Relaxed structures: WMo2

Films of WMo2 with (110) faces were cut to different thicknesses. Each has the bulk's composition, and bare surfaces. The in-plane lattice was held at the bulk's, and all atoms relaxed.

WMo2 (I4/mmm), relaxed in r2SCAN (VASP):
{"group": "I4/mmm", "cell": {"a": 3.16, "c": 9.481}, "sites": [["Mo", "4e", 0, 0, 0.3333], ["W", "2a", 0, 0, 0]]}

The (110) surface of WMo2 (I4/mmm), 4.4 Å film, relaxed in r2SCAN (VASP):
6
Lattice="5.2409 -0.0015 0 -1.9041 4.0429 0 0 0 15.2191" pbc="T T F"
Mo 1.434 0.675 6.585
W -0.952 2.021 6.62
Mo 1.903 3.366 6.585
W 0 0 8.599
Mo 2.855 1.345 8.634
Mo 0.482 2.697 8.634

The (110) surface of WMo2 (I4/mmm), 6.7 Å film, relaxed in r2SCAN (VASP):
9
Lattice="5.2409 -0.0015 0 -1.9041 4.0429 0 0 0 17.4382" pbc="T T F"
Mo 1.415 0.667 6.547
Mo 1.922 3.375 6.547
W -0.952 2.021 6.596
W 0 0 8.719
Mo 2.854 1.344 8.719
Mo 0.482 2.697 8.719
W -0.952 2.021 10.842
Mo 1.415 0.667 10.891
Mo 1.922 3.375 10.891

The (110) surface of WMo2 (I4/mmm), 6.7 Å film, relaxed in PBEsol (GPAW):
9
Lattice="5.2043 0.0001 0 -1.8896 4.0121 0 0 0 17.4382" pbc="T T F"
Mo 1.408 0.663 6.564
W -0.945 2.006 6.604
Mo 1.907 3.349 6.564
W 0 0 8.719
Mo 2.836 1.336 8.719
Mo 0.479 2.677 8.719
W -0.945 2.006 10.835
Mo 1.408 0.663 10.874
Mo 1.907 3.349 10.874

The (110) surface of WMo2 (I4/mmm), 8.9 Å film, relaxed in r2SCAN (VASP):
12
Lattice="5.2409 -0.0015 0 -1.9041 4.0429 0 0 0 19.6573" pbc="T T F"
Mo 1.424 0.671 6.541
Mo 1.913 3.371 6.541
W -0.952 2.021 6.578
W 0 0 8.703
Mo 2.858 1.346 8.705
Mo 0.479 2.696 8.705
Mo 1.431 0.674 10.953
W -0.952 2.021 10.954
Mo 1.906 3.367 10.953
W 0 0 13.08
Mo 2.865 1.349 13.116
Mo 0.472 2.692 13.116

The (110) surface of WMo2 (I4/mmm), 11.1 Å film, relaxed in r2SCAN (VASP):
15
Lattice="5.2409 -0.0015 0 -1.9041 4.0429 0 0 0 21.8763" pbc="T T F"
Mo 1.423 0.67 6.549
Mo 1.914 3.371 6.549
W -0.952 2.021 6.585
W 0 0 8.694
Mo 2.858 1.346 8.691
Mo 0.479 2.695 8.691
Mo 1.43 0.674 10.938
W -0.952 2.021 10.938
Mo 1.907 3.368 10.938
W 0 0 13.182
Mo 2.858 1.346 13.186
Mo 0.479 2.695 13.186
Mo 1.423 0.67 15.327
W -0.952 2.021 15.291
Mo 1.914 3.371 15.327
